Tetragonal ZrGe2N4 from first principles

This crystal was built from Zr3N4 (I-43d) by replacing 66.7% of the Zr by Ge in an ordered pattern.

How was it computed?
The geometry is from HSE06 (VASP, 520 eV cutoff) under symmetry constraints. Single-point runs followed with GLLB-SC (GPAW). Values from r2SCAN (VASP) and the machine-learned potential PET-MAD-S 1.6 follow a separate relaxation.

Computing times, on virtual CPUs of a shared Intel Xeon server
Method | k-points | One run
HSE06 (VASP) | 3×3×3 | not given
r2SCAN (VASP) | 5×5×5 | not given
GLLB-SC (GPAW) | 5×5×5 | 8.4 min on 2 CPUs
M06 (VASP) | 3×3×3 | not given
PET-MAD-S 1.6 | n/a | under 1 s on 1 CPU
One run is the wall time to compute the 14-atom cell from scratch, at fixed geometry with those k-points, plus any analysis of its bands, orbitals and charges, which differs between methods. Semilocal runs correct the energies, forces and stresses of HSE06 (VASP) for a coarse k-mesh, and a single run's time leaves them out.

An atom moved by 0.9 Å as the cell relaxed, so its bonds may not be those that it was built with. A machine-learned potential finds that this structure, once disturbed, distorts and gains at least 23 meV per atom. The HSE06 k-mesh is coarse, which can put its gap about 0.05 eV off.

Where are the atoms?
Tetragonal, I-42d (No. 122), with a = 7.295 Å, c = 6.136 Å
N 16e (0.229, 0.037, 0.135)
Ge 8d (0.094, 1/4, 0.125)
Zr 4b (0, 0, 1/2)

Zr has 4 N at 2.12 Å; Ge has 4 N at 1.84 to 1.86 Å.

What does the calculation predict?
Property | Method and value
Band gap (eV) | HSE06 gives 3.99, r2SCAN gives 3.20, GLLB-SC gives 4.66
Formation energy (eV/atom) | HSE06 gives −0.543, r2SCAN gives −0.629, PET-MAD-S 1.6 gives −0.615
Volume per atom (Å³) | HSE06 gives 11.66, r2SCAN gives 11.76, PET-MAD-S 1.6 gives 11.68
Harmonic-mean electron mass (m_e) | r2SCAN gives 0.724
Harmonic-mean hole mass (m_e) | r2SCAN gives 0.82

In HSE06 the valence edge is mainly N p. TM in the program VASP has no result, as its relaxation didn't settle in 14 steps.

What is known of its stability?
At 0 K, PBEsol in the program Quantum ESPRESSO finds it unstable against strain.